Relaxed structures: Ga2AlPSb2

In Ga2AlPSb2, every Ga atom was replaced by B or In. Each began in the structure of Ga2AlPSb2, and the atoms and the lattice relaxed within its symmetry.

In2AlPSb2 (I-4m2), held on the lattice of Ga2AlPSb2, relaxed in PBEsol (VASP):
{"group": "I-4m2", "cell": {"a": 4.173, "c": 17.775}, "sites": [["Al", "2a", 0, 0, 0], ["In", "4e", 0, 0, 0.3246], ["P", "2d", 0, 0.5, 0.75], ["Sb", "4f", 0, 0.5, 0.0816]]}
